Relaxed structures: InAl3PAs3

In InAl3PAs3, one P atom in 4 (site 2 of 2) was replaced by Si or Se. All runs used one cell of 32 atoms, in which the atoms and the lattice relaxed.

InAl3PAs3 (Pm), relaxed in r2SCAN:
{"group": "Pm", "cell": {"a": 8.104, "b": 4.051, "c": 11.468, "beta": 90.01}, "sites": [["Al", "1a", 0.2491, 0, 0.7507], ["Al", "1a", 0.7509, 0, 0.7492], ["Al", "1b", 0.001, 0.5, 0.9984], ["Al", "1b", 0.0055, 0.5, 0.5053], ["Al", "1b", 0.4942, 0.5, 0.5042], ["Al", "1b", 0.4993, 0.5, 0.9919], ["As", "1a", 0.0015, 0, 0.6273], ["As", "1a", 0.4978, 0, 0.1117], ["As", "1a", 0.4984, 0, 0.6275], ["As", "1b", 0.2479, 0.5, 0.8726], ["As", "1b", 0.751, 0.5, 0.3887], ["As", "1b", 0.7522, 0.5, 0.8726], ["In", "1a", 0.2453, 0, 0.2531], ["In", "1a", 0.755, 0, 0.2468], ["P", "1a", 0.0025, 0, 0.1114], ["P", "1b", 0.2486, 0.5, 0.3884]]}

InAl3PAs3 (Pm), relaxed in PBEsol:
{"group": "Pm", "cell": {"a": 8.097, "b": 4.047, "c": 11.432, "beta": 90.01}, "sites": [["Al", "1a", 0.001, 0, 0.9992], ["Al", "1a", 0.0058, 0, 0.5049], ["Al", "1a", 0.4938, 0, 0.5037], ["Al", "1a", 0.4993, 0, 0.9921], ["Al", "1b", 0.2491, 0.5, 0.7508], ["Al", "1b", 0.7509, 0.5, 0.7492], ["As", "1a", 0.2476, 0, 0.8729], ["As", "1a", 0.751, 0, 0.3883], ["As", "1a", 0.7525, 0, 0.8729], ["As", "1b", 0.0016, 0.5, 0.6269], ["As", "1b", 0.4977, 0.5, 0.1122], ["As", "1b", 0.4983, 0.5, 0.6273], ["In", "1b", 0.2452, 0.5, 0.2532], ["In", "1b", 0.7552, 0.5, 0.2468], ["P", "1a", 0.2485, 0, 0.3876], ["P", "1b", 0.0026, 0.5, 0.112]]}

Si substituting for P (site 2 of 2) in InAl3PAs3 (Pm), 1 in 4, relaxed in r2SCAN:
32
Lattice="0 -8.0523 0 8.1122 0 0.0019 0.0029 4.0261 11.6082" pbc="T T T"
P 0.007 -6.024 1.271
As 4.047 -6.022 1.283
P 0.007 -2.029 1.271
As 4.047 -2.03 1.283
In 1.983 -6.075 2.89
In 6.126 -6.041 2.863
In 1.983 -1.978 2.89
In 6.126 -2.012 2.863
P 2.017 -4.026 4.495
As 6.095 -4.026 4.509
As 6.1 0 4.511
Si 2.024 0 4.556
Al 4.013 -4.026 5.844
Al 0.044 -4.026 5.857
Al 0.008 0 5.913
Al 4.057 0 5.898
As 4.062 -2.033 7.308
As 8.113 -2.033 7.308
As 4.062 2.033 7.308
As 8.113 2.033 7.308
Al 2.024 -2.02 8.711
Al 6.093 -2.039 8.719
Al 2.024 2.02 8.711
Al 6.093 2.039 8.719
As 2.015 -4.026 10.141
As 2.012 0 10.119
As 6.104 0 10.104
As 6.104 -4.026 10.166
Al 4.052 -4.026 11.524
Al 4.062 0 11.481
Al 0.01 -4.026 11.595
Al 8.11 0 11.56

Si substituting for P (site 2 of 2) in InAl3PAs3 (Pm), 1 in 4, relaxed in PBEsol:
32
Lattice="0 -8.0384 0 8.1038 0 0.002 0.003 4.0192 11.5774" pbc="T T T"
P 0.008 -6.012 1.277
As 4.041 -6.01 1.289
P 0.008 -2.026 1.277
As 4.041 -2.029 1.289
In 1.979 -6.063 2.885
In 6.121 -6.03 2.853
In 1.979 -1.975 2.885
In 6.121 -2.009 2.853
P 2.015 -4.019 4.471
As 6.089 -4.019 4.493
Si 2.022 0 4.539
As 6.095 0 4.494
Al 0.049 -4.019 5.832
Al 4.003 -4.019 5.818
Al 0.01 0 5.893
Al 4.052 0 5.876
As 4.058 -2.031 7.285
As 8.104 -2.031 7.285
As 4.058 2.031 7.285
As 8.104 2.031 7.285
Al 2.022 -2.017 8.686
Al 6.087 -2.04 8.695
Al 2.022 2.017 8.686
Al 6.087 2.04 8.695
As 2.011 -4.019 10.118
As 6.1 -4.019 10.149
As 2.008 0 10.095
As 6.101 0 10.076
Al 4.059 0 11.449
Al 4.046 -4.019 11.499
Al 8.1 0 11.535
Al 0.012 4.019 11.575

Se substituting for P (site 2 of 2) in InAl3PAs3 (Pm), 1 in 4, relaxed in r2SCAN:
32
Lattice="0 -8.1191 0 8.131 0 0.0072 0.0102 4.0596 11.5082" pbc="T T T"
As 4.077 -6.087 1.27
P 8.12 -6.083 1.268
As 4.077 -2.033 1.27
P 8.12 -2.036 1.268
In 1.991 -5.952 2.802
In 1.991 -2.167 2.802
In 6.139 -6.079 2.853
In 6.139 -2.04 2.853
P 2.027 -4.06 4.49
As 6.112 -4.06 4.486
Se 2.036 0 4.495
As 6.117 0 4.473
Al 0.043 -4.06 5.817
Al 4.03 -4.06 5.808
Al 4.129 0 5.91
Al 8.09 0 5.915
As 4.062 -2.05 7.246
As 0.021 -2.048 7.236
As 0.021 2.048 7.236
As 4.062 2.05 7.246
Al 6.114 -2.039 8.637
Al 6.114 2.039 8.637
Al 2.032 -2.03 8.655
Al 2.032 2.03 8.655
As 2.021 -4.06 10.05
As 2.023 0 10.048
As 6.125 0 10.022
As 6.125 -4.06 10.058
Al 4.067 -4.06 11.406
Al 4.08 0 11.394
Al 0.011 -4.06 11.484
Al 8.132 0 11.474

Se substituting for P (site 2 of 2) in InAl3PAs3 (Pm), 1 in 4, relaxed in PBEsol:
32
Lattice="0 -8.1178 0 8.1235 0 0.0044 0.0062 4.0589 11.472" pbc="T T T"
As 4.076 -6.087 1.267
P 8.114 -6.083 1.268
As 4.076 -2.031 1.267
P 8.114 -2.035 1.268
In 6.136 -6.076 2.844
In 1.992 -5.953 2.794
In 1.992 -2.165 2.794
In 6.136 -2.042 2.844
As 6.107 0 4.448
P 2.021 -4.059 4.469
As 6.102 -4.059 4.466
Se 2.03 0 4.464
Al 0.04 -4.059 5.793
Al 4.021 -4.059 5.785
Al 4.12 0 5.884
Al 8.08 0 5.887
As 4.051 -2.051 7.221
As 0.021 -2.048 7.21
As 0.021 2.048 7.21
As 4.051 2.051 7.221
Al 2.026 -2.028 8.633
Al 6.106 -2.039 8.606
Al 2.026 2.028 8.633
Al 6.106 2.039 8.606
As 2.011 -4.059 10.019
As 6.119 -4.059 10.026
As 2.014 0 10.022
As 6.118 0 9.99
Al 4.058 -4.059 11.367
Al 4.073 0 11.358
Al 8.121 0 11.445
Al 0.009 -4.059 11.456
